Crystal record: MnGeSSe (Pmn21)

This crystal was modelled from SnGeSSe (Pmn21; itself made from GeSe by substitution) by replacing Sn by Mn.

The geometry is from rev-vdW-DF2 (VASP, 500 eV cutoff) under symmetry constraints. Single-point runs followed with r2SCAN+rVV10 (VASP) and RPBE (GPAW).

Computing times, on virtual CPUs of a shared server
Method | k-points | One run
rev-vdW-DF2 (VASP) | 9×3×8 | not given
RPBE (GPAW) | 9×3×8 | 3.2 min on 4 CPUs
r2SCAN+rVV10 (VASP) | 9×3×8 | not given
One run is the wall time to compute the 8-atom cell from scratch, at fixed geometry with those k-points, plus any analysis of its bands, orbitals and charges, which differs between methods.

An atom moved by 1.0 Å as the cell relaxed, so its bonds may not be those that it was built with. The relaxed crystal lies within 0.1 Å of the higher symmetry P4/nmm. In a test of crystals so near a higher symmetry, about one in twenty had stopped over 1 meV per atom short of its minimum. The density of states is a broadened average over interpolated bands, and can be 20% or more from the value at the Fermi level itself. The formation energy's elemental references include antiferromagnetic fcc Mn and the S8 molecule. The spins were started parallel, and another order may lie lower.

The crystal is orthorhombic (Pmn21). Its primitive cell in POSCAR format:
MnGeSSe
1.0
3.8549 0 0
0 10.6802 0
0 0 3.853
S Ge Se Mn
2 2 2 2
Direct
0 0.8825 0.2525
0.5 0.1175 0.7525
0 0.639 0.2494
0.5 0.361 0.7494
0.5 0.6388 0.7531
0 0.3612 0.2531
0.5 0.8853 0.745
0 0.1147 0.245

Property | rev-vdW-DF2 | r2SCAN+rVV10 | RPBE
Formation energy (eV/atom) | −0.324 | n/a | n/a
Spin moment per atom (μB) | 1.22 | 1.24 | 1.23
Volume per atom (Å³) | 19.83 | n/a | n/a
Density of states at E_F (states/eV per atom) | 0.20 | 0.03 | 0.12

It has no band gap in rev-vdW-DF2, and the states at the Fermi level are mainly Mn d.